In2GaAlSeS5 (P1)

In2GaAlSeS5 was modelled from In2GaAlO6 (R3; itself made from In2O3 by substitution) by replacing O by Se, then replacing 83.3% of the Se by S in an ordered pattern.

PBE: plane-wave DFT (GPAW), gave the structure
HSE06: hybrid DFT (our DFT code), at the PBE geometry
PET-OMat-S: machine-learned potential, relaxed for itself

Computing times, on virtual CPUs of a shared Intel Xeon (Granite Rapids) server
Method | k-points | One run
PBE (GPAW) | 6×6×6 | not given
r2SCAN (our DFT code) | 6×6×6 | 3.3 min on 2 CPUs
HSE06 (our DFT code) | 3×3×3 | 8.2 min on 1 CPU
PET-OMat-S | n/a | under 1 s on 1 CPU
One run is the wall time to compute the 10-atom cell from scratch, at fixed geometry with those k-points, plus any analysis of its bands, orbitals and charges, which differs between methods.

The HSE06 k-mesh misses a band edge, which was reached by a step of 0.11 eV along the PBE bands. The formation energy's elemental references include the S8 molecule.

The crystal is triclinic (P1). Its primitive cell in extended XYZ format, in Å:
10
Lattice="-5.8613 -1.8459 -3.2705 -5.8105 -1.8402 3.1753 -5.8516 3.7353 -0.0427" pbc="T T T"
S -10.164 -1.953 -1.364
S -10.13 -0.059 2.289
S -10.2 2.133 -1.194
S -7.382 1.994 1.26
S -7.382 -2.099 0.958
Se -7.382 0.156 -2.4
Al -14.843 0.071 -0.158
Ga -2.698 -0.086 -0.066
In -6.286 0.036 0.035
In -11.151 0.052 -0.049

Band gap (eV): PBE gives 0.48, HSE06 gives 1.38
Formation energy (eV/atom): PBE gives −0.626, PET-OMat-S gives −0.602
Volume per atom (Å³): PBE gives 21.00, PET-OMat-S gives 21.05
Bulk modulus (GPa): PET-OMat-S gives 74

In PBE the gap is indirect; the valence edge is mainly S p and Se p; the conduction edge is mainly In s and S s. r2SCAN in our DFT code disagrees on the formation energy, giving −0.810 eV/atom.

At 0 K, PET-OMat-S finds no imaginary vibration in a supercell of 80 atoms. Its PBE energy of mixing from In2GaAlSe6 and In2GaAlS6 in the R3 structure is +7 meV/atom.